Relaxed structures: LuMg2La

In LuMg2La, every Lu atom was replaced by Sr, Y, Nd or Eu. Each began in the structure of LuMg2La, and the atoms and the lattice relaxed within its symmetry.

LuMg2La (Fm-3m), relaxed in WC (GPAW):
{"group": "Fm-3m", "cell": {"a": 7.589}, "sites": [["La", "4b", 0, 0, 0.5], ["Lu", "4a", 0, 0, 0], ["Mg", "8c", 0.25, 0.25, 0.25]]}

LuMg2La (Fm-3m), relaxed in SOGGA (VASP):
{"group": "Fm-3m", "cell": {"a": 7.58}, "sites": [["La", "4b", 0, 0, 0.5], ["Lu", "4a", 0, 0, 0], ["Mg", "8c", 0.25, 0.25, 0.25]]}

SrMg2La (Fm-3m), relaxed in WC (GPAW):
{"group": "Fm-3m", "cell": {"a": 8.035}, "sites": [["La", "4b", 0, 0, 0.5], ["Mg", "8c", 0.25, 0.25, 0.25], ["Sr", "4a", 0, 0, 0]]}

SrMg2La (Fm-3m), relaxed in SOGGA (VASP):
{"group": "Fm-3m", "cell": {"a": 8.02}, "sites": [["La", "4b", 0, 0, 0.5], ["Mg", "8c", 0.25, 0.25, 0.25], ["Sr", "4a", 0, 0, 0]]}

SrMg2La (Fm-3m), relaxed in r2SCAN (VASP):
{"group": "Fm-3m", "cell": {"a": 8.159}, "sites": [["La", "4b", 0, 0, 0.5], ["Mg", "8c", 0.25, 0.25, 0.25], ["Sr", "4a", 0, 0, 0]]}

YMg2La (Fm-3m), relaxed in PBEsol (VASP):
{"group": "Fm-3m", "cell": {"a": 7.668}, "sites": [["La", "4b", 0, 0, 0.5], ["Mg", "8c", 0.25, 0.25, 0.25], ["Y", "4a", 0, 0, 0]]}

YMg2La (Fm-3m), relaxed in SOGGA (VASP):
{"group": "Fm-3m", "cell": {"a": 7.659}, "sites": [["La", "4b", 0, 0, 0.5], ["Mg", "8c", 0.25, 0.25, 0.25], ["Y", "4a", 0, 0, 0]]}

YMg2La (Fm-3m), relaxed in r2SCAN (VASP):
{"group": "Fm-3m", "cell": {"a": 7.788}, "sites": [["La", "4b", 0, 0, 0.5], ["Mg", "8c", 0.25, 0.25, 0.25], ["Y", "4a", 0, 0, 0]]}

NdMg2La (Fm-3m), spin-polarized, not the ground state, relaxed in PBEsol (VASP):
{"group": "Fm-3m", "cell": {"a": 7.772}, "sites": [["La", "4b", 0, 0, 0.5], ["Mg", "8c", 0.25, 0.25, 0.25], ["Nd", "4a", 0, 0, 0]]}

NdMg2La (Fm-3m), spin-polarized, not the ground state, relaxed in SOGGA (VASP):
{"group": "Fm-3m", "cell": {"a": 7.755}, "sites": [["La", "4b", 0, 0, 0.5], ["Mg", "8c", 0.25, 0.25, 0.25], ["Nd", "4a", 0, 0, 0]]}

NdMg2La (Fm-3m), spin-polarized, not the ground state, relaxed in r2SCAN (VASP):
{"group": "Fm-3m", "cell": {"a": 7.977}, "sites": [["La", "4b", 0, 0, 0.5], ["Mg", "8c", 0.25, 0.25, 0.25], ["Nd", "4a", 0, 0, 0]]}

EuMg2La (Fm-3m), spin-polarized, relaxed in SOGGA (VASP):
{"group": "Fm-3m", "cell": {"a": 7.822}, "sites": [["Eu", "4a", 0, 0, 0], ["La", "4b", 0, 0, 0.5], ["Mg", "8c", 0.25, 0.25, 0.25]]}

EuMg2La (Fm-3m), spin-polarized, relaxed in r2SCAN (VASP):
{"group": "Fm-3m", "cell": {"a": 7.982}, "sites": [["Eu", "4a", 0, 0, 0], ["La", "4b", 0, 0, 0.5], ["Mg", "8c", 0.25, 0.25, 0.25]]}
